BaVFeO4 (Cm)

The starting structure is that of BaFe2O4 (Cmc21), with the Fe on one of its sites replaced by V.

Method
VASP relaxed the atoms and the lattice in PBE+U, with PBE PAW potentials (O, V_pv, Fe_pv, Ba_sv_GW), a 520 eV cutoff, Gaussian smearing of 0.05 eV, U = 3.25 eV on V d, U = 5.3 eV on Fe d and 3×3×4 k-points along the computed cell's own vectors. r2SCAN was run once at that geometry, with no U, from the same starting spins. The spins are collinear and spin–orbit coupling is left out, so no moment has an orbital part. An atom's moment is the part within a sphere round it, so the atoms' moments needn't add up to the cell's. In a test, such moments on V to Ni lay typically 0.2 to 0.4 μB from measured ordered moments. In a test, a search of spin orders like the one below ended with antiparallel spins for three in four known antiferromagnets, and with parallel ones for seven in eight ferromagnets.

Computing times, on virtual CPUs of a shared server
Method | k-points | Work | Runs | Total CPU time
PBE+U (VASP) | 3×3×4 | 1 cell of 28 atoms, relaxed | 9 | 12 h
r2SCAN (VASP) | 3×3×4 | 1 cell of 28 atoms, fixed geometry | 1 | 3.8 h
A total includes any relaxation, mostly from another method's geometry, and further runs for band edges, spin states, other properties or references, whose cells and meshes can differ.

The relaxed crystal lies within 0.1 Å of the higher symmetry Cmc21. In a test of crystals so near a higher symmetry, about one in twenty had stopped over 1 meV per atom short of its minimum. The PBE+U formation energy is against the pure elements, each relaxed by the same method but with no U on V or Fe. It includes the fitted corrections of Wang et al. (2021) that the Materials Project uses: −0.687 eV for each O, −1.700 eV for each V and −2.256 eV for each Fe. In a test on known compounds, such values lay typically 0.05 eV per atom from measured enthalpies, and over 0.18 in one case of ten. It doesn't show whether the crystal is stable against other compounds.

Structure
The crystal is monoclinic (Cm). Its 28-atom cell in extended XYZ format, in Å:
28
Lattice="4.2794 -9.7904 -0.0048 4.2794 9.7904 0.0048 0 0.0027 5.4936" pbc="T T T"
O 4.279 4.254 4.692
O 4.279 -4.242 1.941
O 4.279 1.055 4.117
O 4.279 -1.032 1.382
O 2.461 -4.108 4.995
O 6.107 4.104 2.243
O 6.098 -4.108 4.995
O 2.452 4.104 2.243
O 1.747 -2.517 2.095
O 6.804 2.512 4.827
O 6.812 -2.517 2.095
O 1.754 2.512 4.827
O 1.882 0.772 2.154
O 6.668 -0.762 4.901
O 6.677 0.772 2.154
O 1.891 -0.762 4.901
V 2.379 -0.881 1.275
V 6.178 0.882 4.015
V 6.18 -0.881 1.275
V 2.381 0.882 4.015
Fe 2.492 -4.126 1.394
Fe 6.068 4.126 4.141
Fe 6.067 -4.126 1.394
Fe 2.491 4.126 4.141
Ba 4.279 -2.417 3.98
Ba 4.279 2.422 1.228
Ba 4.279 7.223 4.153
Ba 4.279 -7.225 1.389

Spin moments in μB, in the same order of atoms:
PBE+U: 0.00 0.00 0.00 0.00 0.01 0.00 −0.01 0.00 0.11 −0.13 −0.11 0.13 0.00 0.00 0.00 0.00 1.82 1.77 −1.82 −1.77 4.13 −4.11 −4.13 4.11 0.00 0.00 0.00 0.00
r2SCAN: 0.00 0.00 0.00 0.00 0.02 0.01 −0.02 −0.01 0.14 −0.16 −0.14 0.16 0.00 0.00 0.00 0.00 1.69 1.61 −1.69 −1.61 3.86 −3.82 −3.86 3.82 0.00 0.00 0.00 0.00

Results
Property | Method and value
Net spin moment of the 28-atom cell | PBE+U gives 0.00 μB, r2SCAN gives 0.00 μB
Formation energy | PBE+U gives −2.397 eV/atom
Volume | PBE+U gives 16.44 Å³ per atom

In PBE+U the state given has antiparallel spins that cancel, and a gap at the computed k-points. Its spins started with sizes of 3 μB on V and 5 μB on Fe. The crystal was first relaxed from a start with parallel spins, and two other patterns of signs were then tried at that geometry. The lower lay 102 meV per atom of Fe or V below the first state, so it was relaxed in its turn and is the one given. The first had parallel spins, with a net moment of 28.00 μB for this cell. An order that wasn't tried may lie lower. The relaxation kept the symmetry of the atoms and their starting spins. Any distortions of under 0.02 Å were then averaged out. The crystal started in the space group Cmc21 and ended in Cm. That change may belong to this one state at 0 K, and need not be seen in a sample.